Relaxed structures: La2Rh2Au

Films of La2Rh2Au with (110) faces were cut to different thicknesses. Each has the bulk's composition, and bare surfaces. Indices refer to the conventional cell of the ordered crystal (Cmmm). The in-plane lattice was held at the bulk's, and all atoms relaxed.

The (110) surface of La2Rh2Au (Cmmm), 3.8 Å film, relaxed in r2SCAN:
5
Lattice="3.9287 0 0 0 7.6377 0 0 0 15.7923" pbc="T T F"
La 0 5.898 6.8
Rh 1.964 3.142 7.339
Au 1.964 0.517 7.896
Rh 1.964 5.529 8.453
La 0 2.773 8.992

The (110) surface of La2Rh2Au (Cmmm), 3.8 Å film, relaxed in PBEsol:
5
Lattice="3.8678 0 0 0 7.5484 0 0 0 15.7923" pbc="T T F"
La 0 5.809 6.807
Rh 1.934 3.115 7.295
Au 1.934 0.511 7.896
Rh 1.934 5.454 8.497
La 0 2.76 8.985

The (110) surface of La2Rh2Au (Cmmm), 7.6 Å film, relaxed in r2SCAN:
10
Lattice="3.9287 0 0 0 7.6377 0 0 0 19.5839" pbc="T T F"
La 0 5.409 6.687
Rh 1.964 3.276 7.259
Au 1.964 0.597 7.84
Rh 1.964 5.658 8.601
La 0 2.83 9.197
La 0 6.875 10.387
Rh 1.964 4.046 10.983
Au 1.964 1.469 11.744
Rh 1.964 6.428 12.325
La 0 4.295 12.897

The (110) surface of La2Rh2Au (Cmmm), 7.6 Å film, relaxed in PBEsol:
10
Lattice="3.8678 0 0 0 7.5484 0 0 0 19.5839" pbc="T T F"
La 0 5.283 6.693
Rh 1.934 3.223 7.248
Au 1.934 0.582 7.876
Rh 1.934 5.57 8.627
La 0 2.792 9.234
La 0 6.799 10.35
Rh 1.934 4.021 10.957
Au 1.934 1.46 11.708
Rh 1.934 6.367 12.336
La 0 4.307 12.891

The (110) surface of La2Rh2Au (Cmmm), 11.4 Å film, relaxed in r2SCAN:
15
Lattice="3.9287 0 0 0 7.6377 0 0 0 23.3755" pbc="T T F"
La 0 5.44 6.641
Rh 1.964 3.469 7.272
Au 1.964 0.726 7.781
Rh 1.964 5.82 8.591
La 0 2.804 9.219
La 0 6.732 10.393
Rh 1.964 4.164 10.828
Au 1.964 1.55 11.688
Rh 1.964 6.574 12.547
La 0 4.005 12.983
La 0 0.296 14.157
Rh 1.964 4.918 14.785
Au 1.964 2.373 15.594
Rh 1.964 7.268 16.103
La 0 5.297 16.735

The (110) surface of La2Rh2Au (Cmmm), 11.4 Å film, relaxed in PBEsol:
15
Lattice="3.8678 0 0 0 7.5484 0 0 0 23.3755" pbc="T T F"
La 0 5.302 6.657
Rh 1.934 3.335 7.274
Au 1.934 0.656 7.879
Rh 1.934 5.657 8.607
La 0 2.757 9.263
La 0 6.649 10.376
Rh 1.934 4.128 10.875
Au 1.934 1.532 11.688
Rh 1.934 6.483 12.5
La 0 3.962 12.999
La 0 0.306 14.113
Rh 1.934 4.955 14.769
Au 1.934 2.407 15.496
Rh 1.934 7.277 16.102
La 0 5.309 16.719
